Relaxed structures: AuCrTe2

Films of AuCrTe2 were cut with (10-10) or (11-20) faces. Each has the bulk's composition, and bare surfaces. Indices refer to the conventional cell of the ordered crystal (R-3m). The in-plane lattice was held at the bulk's, and all atoms relaxed.

The (10-10) surface of AuCrTe2 (R-3m), 10.3 Å film, spin-polarized, relaxed in r2SCAN:
36
Lattice="4.0476 0 0 0 24.026 0 0 0 22.1166" pbc="T T F"
Te 2.024 13.393 6.248
Te 2.024 18.397 6.626
Au 2.024 15.834 7.098
Cr 2.024 4.227 7.162
Te 0 10.407 7.367
Cr 0 19.749 7.756
Te 0 5.699 7.889
Cr 2.024 11.895 8.434
Te 2.024 21.354 8.626
Au 0 8.233 8.813
Au 2.024 23.886 9.016
Te 2.024 2.422 9.102
Au 0 15.949 9.393
Te 0 13.368 9.569
Cr 0 3.96 10.132
Te 0 18.465 10.073
Te 2.024 10.612 10.85
Au 2.024 8.009 11.058
Cr 2.024 20.022 11.058
Te 2.024 5.405 11.267
Cr 0 12.058 11.985
Te 0 21.579 12.043
Te 0 2.65 12.548
Au 0 0.068 12.724
Te 2.024 13.595 13.015
Au 2.024 16.158 13.1
Au 0 7.784 13.304
Te 2.024 18.689 13.491
Cr 2.024 4.123 13.683
Te 0 10.318 14.228
Cr 0 20.294 14.361
Te 0 5.611 14.75
Au 2.024 0.183 15.018
Cr 2.024 11.791 14.954
Te 2.024 21.646 15.49
Te 2.024 2.625 15.869

The (10-10) surface of AuCrTe2 (R-3m), 10.3 Å film, spin-polarized, relaxed in PBEsol:
36
Lattice="3.9481 0 0 0 23.8763 0 0 0 22.1166" pbc="T T F"
Te 1.974 13.248 6.321
Te 1.974 18.211 6.807
Cr 1.974 4.192 7.326
Au 1.974 15.654 7.264
Te 0 10.335 7.443
Cr 0 19.586 7.864
Te 0 5.693 8.004
Cr 1.974 11.807 8.467
Te 1.974 21.191 8.664
Au 0 8.208 8.968
Au 1.974 23.704 9.111
Te 1.974 2.38 9.193
Au 0 15.841 9.403
Te 0 13.258 9.591
Cr 0 3.931 10.145
Te 0 18.334 10.147
Te 1.974 10.566 10.838
Au 1.974 7.959 11.058
Cr 1.974 19.897 11.058
Te 1.974 5.352 11.278
Cr 0 11.986 11.971
Te 0 21.46 11.97
Te 0 2.659 12.525
Au 0 0.077 12.713
Te 1.974 13.538 12.924
Au 1.974 16.09 13.005
Au 0 7.709 13.149
Te 1.974 18.603 13.452
Cr 1.974 4.111 13.649
Te 0 10.225 14.113
Cr 0 20.208 14.253
Te 0 5.583 14.674
Cr 1.974 11.726 14.791
Au 1.974 0.263 14.853
Te 1.974 21.583 15.309
Te 1.974 2.67 15.796

The (11-20) surface of AuCrTe2 (R-3m), 9.9 Å film, spin-polarized, relaxed in r2SCAN:
20
Lattice="8.3425 -0.042 0 -1.9299 6.7399 0 0 0 20.8952" pbc="T T F"
Te 4.995 2.533 6.45
Te 1.418 4.165 6.45
Cr 4.171 -0.021 6.714
Au -0.965 3.37 7.166
Cr 3.206 3.349 8.366
Te 2.424 0.756 8.534
Te 3.989 5.942 8.534
Au 0 0 8.878
Cr 4.171 -0.021 10.448
Te 4.885 2.64 10.448
Au -0.965 3.37 10.448
Te 1.527 4.058 10.448
Au 0 0 12.017
Te 2.424 0.756 12.361
Te 3.989 5.942 12.361
Cr 3.206 3.349 12.529
Au -0.965 3.37 13.729
Cr 4.171 -0.021 14.182
Te 4.995 2.533 14.445
Te 1.418 4.165 14.445

The (11-20) surface of AuCrTe2 (R-3m), 9.9 Å film, spin-polarized, relaxed in PBEsol:
20
Lattice="8.2788 -0.0005 0 -1.8824 6.5741 0 0 0 20.8952" pbc="T T F"
Te 5.02 2.492 6.596
Te 1.377 4.082 6.596
Cr 4.139 0 6.798
Au -0.941 3.287 7.534
Cr 3.198 3.287 8.387
Te 2.414 0.752 8.581
Te 3.983 5.822 8.581
Au 0 0 8.987
Cr 4.139 0 10.448
Te 4.831 2.608 10.448
Au -0.941 3.287 10.448
Te 1.565 3.965 10.448
Au 0 0 11.908
Te 2.414 0.752 12.314
Te 3.983 5.822 12.314
Cr 3.198 3.287 12.509
Au -0.941 3.287 13.362
Cr 4.139 0 14.097
Te 5.02 2.492 14.299
Te 1.377 4.082 14.299
